Relaxed structures: HfPdAl

Films of HfPdAl with (110) faces were cut to different thicknesses. Each has the bulk's composition, and bare surfaces. The in-plane lattice was held at the bulk's, and all atoms relaxed.

The (110) surface of HfPdAl (F-43m), 4.3 Å film, relaxed in PBEsol (Quantum ESPRESSO):
6
Lattice="6.1405 0 0 0 4.342 0 0 0 15.171" pbc="T T F"
Pd 0.045 2.171 6.541
Al 1.467 0 6.628
Hf 4.629 0 6.618
Al 4.537 2.171 8.543
Pd 3.116 0 8.63
Hf 1.558 2.171 8.553

The (110) surface of HfPdAl (F-43m), 6.5 Å film, relaxed in PBEsol (Quantum ESPRESSO):
9
Lattice="6.1405 0 0 0 4.342 0 0 0 17.342" pbc="T T F"
Hf 4.579 0 6.534
Pd 0.014 2.171 6.609
Al 1.377 0 6.678
Pd 3.198 0 8.671
Hf 1.652 2.171 8.671
Al 4.702 2.171 8.671
Al 1.377 0 10.664
Pd 0.014 2.171 10.732
Hf 4.579 0 10.808

The (110) surface of HfPdAl (F-43m), 8.7 Å film, relaxed in PBEsol (Quantum ESPRESSO):
12
Lattice="6.1405 0 0 0 4.342 0 0 0 19.5129" pbc="T T F"
Hf 4.592 0 6.601
Pd 0.01 2.171 6.611
Al 1.378 0 6.671
Pd 3.127 0 8.662
Hf 1.593 2.171 8.683
Al 4.65 2.171 8.689
Al 1.58 0 10.824
Hf 4.663 0 10.83
Pd 0.057 2.171 10.851
Al 4.449 2.171 12.842
Pd 3.081 0 12.902
Hf 1.522 2.171 12.912

The (110) surface of HfPdAl (F-43m), 10.9 Å film, relaxed in PBEsol (Quantum ESPRESSO):
15
Lattice="6.1405 0 0 0 4.342 0 0 0 21.6839" pbc="T T F"
Al 1.396 0 6.644
Hf 4.602 0 6.602
Pd 0.023 2.171 6.592
Pd 3.111 0 8.654
Hf 1.575 2.171 8.704
Al 4.639 2.171 8.691
Al 1.543 0 10.842
Hf 4.603 0 10.842
Pd 0.006 2.171 10.842
Pd 3.111 0 13.03
Hf 1.575 2.171 12.98
Al 4.639 2.171 12.993
Al 1.396 0 15.04
Hf 4.602 0 15.082
Pd 0.023 2.171 15.092
